GaIn2B2As5 (Cm)

GaIn2B2As5 was derived from GaAl4As5 (Cm; itself made from AlAs by substitution) by replacing Al by B, then replacing 50% of the B by In in an ordered pattern.

The geometry is from r2SCAN (500 eV cutoff) under symmetry constraints. Values from the hybrid HSE06 and PBEsol follow a separate relaxation.

Computing times, on virtual CPUs of a shared AMD EPYC server
Method | k-points | One run
r2SCAN | 9×9×9 | 3.7 min on 2 CPUs
PBEsol | 9×9×9 | 2.6 min on 2 CPUs
r2SCAN+SOC | 9×9×9 | 2.3 min on 8 CPUs
DD-RSH-CAM | 5×5×5 | 80 s on 4 CPUs
HSE06 | 5×5×5 | 90 s on 4 CPUs
One run is the wall time to compute the 10-atom cell from scratch, at fixed geometry with those k-points, plus any analysis of its bands, orbitals and charges, which differs between methods. One run of DD-RSH-CAM leaves out the run for its permittivity. Semilocal runs correct the energies, forces and stresses of HSE06 for a coarse k-mesh, and a single run's time leaves them out.

The HSE06 k-mesh is coarse, which can put its gap about 0.05 eV off.

data_GaIn2B2As5
_symmetry_space_group_name_H-M 'Cm'
_symmetry_Int_Tables_number 8
_cell_length_a 12.74
_cell_length_b 3.835
_cell_length_c 9.587
_cell_angle_alpha 90
_cell_angle_beta 117.86
_cell_angle_gamma 90
loop_
_atom_site_label
_atom_site_fract_x
_atom_site_fract_y
_atom_site_fract_z
In1 0.9852 0 0.9683
In2 0.6114 0 0.4294
B1 0.4105 0 0.6006
B2 0.1955 0 0.7914
Ga1 0.795 0 0.1992
As1 0.5948 0 0.1532
As2 0.3909 0 0.3698
As3 0.2418 0 0.604
As4 0.0072 0 0.7109
As5 0.7678 0 0.9231

In has 4 As at 2.54 to 2.61 Å; Ga has 4 As at 2.38 to 2.50 Å; B has 4 As at 2.11 to 2.26 Å.

Property | Method and value
Band gap (eV) | r2SCAN gives 0.41, HSE06 gives 0.81, PBEsol gives 0.13
Formation energy (eV/atom) | r2SCAN gives −0.054, HSE06 gives −0.035, PBEsol gives 0.062
Volume per atom (Å³) | r2SCAN gives 20.71, HSE06 gives 20.61, PBEsol gives 20.40
Harmonic-mean hole mass (m_e) | r2SCAN gives 0.11, HSE06 gives 0.15

In r2SCAN the gap is indirect; the valence edge is mainly As p.

At 0 K, r2SCAN finds no imaginary vibration at the zone centre. Its r2SCAN energy of mixing from GaB4As5 and GaIn4As5 in the Cm structure is +181 meV/atom.